Relaxed structures: SnGeO4

Films of SnGeO4 were cut with (010) or (100) faces. Each has the bulk's composition, and bare surfaces. Indices refer to the conventional cell of the ordered crystal (Pmn21). The in-plane lattice was held at the bulk's, and all atoms relaxed.

The (010) surface of SnGeO4 (Pmn21), 9.3 Å film, relaxed in PBE (VASP):
12
Lattice="4.6328 0 0 0 3.0927 0 0 0 21.7315" pbc="T T F"
O 0.674 1.546 6.339
Sn 0.105 0 7.462
O 3.593 1.546 8.339
O 1.505 0 8.977
Ge 2.39 1.546 9.796
O 3.314 0 10.617
O 0.998 1.546 11.114
Ge 0.074 0 11.935
O 3.821 1.546 12.754
O 1.277 0 13.392
Sn 2.421 1.546 14.27
O 2.991 0 15.393

The (100) surface of SnGeO4 (Pmn21), 9.3 Å film, relaxed in PBE (VASP):
36
Lattice="9.3426 0 0 0 4.6328 0 0 0 20.7319" pbc="T T F"
O 0.105 0.919 6.185
O 2.411 3.477 6.309
O 6.648 3.753 6.415
O 4.836 1.071 6.515
Sn 8.032 2.294 6.577
Ge 3.627 2.327 6.938
Sn 1.251 4.591 7.759
Ge 5.771 0.038 7.914
O 9.101 3.192 8.029
O 7.116 1.334 8.087
O 2.675 1.433 8.197
O 4.466 3.31 8.212
O 0.266 0.853 9.467
O 2.175 3.642 9.517
O 6.66 3.824 9.529
O 4.905 0.975 9.577
Sn 8.118 2.302 9.689
Ge 3.559 2.358 9.783
Ge 5.783 0.042 10.949
Sn 1.224 4.619 11.043
O 7.167 1.326 11.215
O 2.683 1.507 11.203
O 4.437 3.292 11.155
O 9.076 3.169 11.264
O 4.876 0.994 12.52
O 6.667 3.749 12.535
O 2.227 3.651 12.645
O 0.242 0.876 12.703
Ge 3.572 2.355 12.818
Sn 8.092 2.275 12.973
Ge 5.715 0.011 13.794
O 4.507 3.387 14.217
Sn 1.31 4.61 14.155
O 2.694 1.437 14.317
O 6.932 1.161 14.423
O 9.237 3.236 14.546
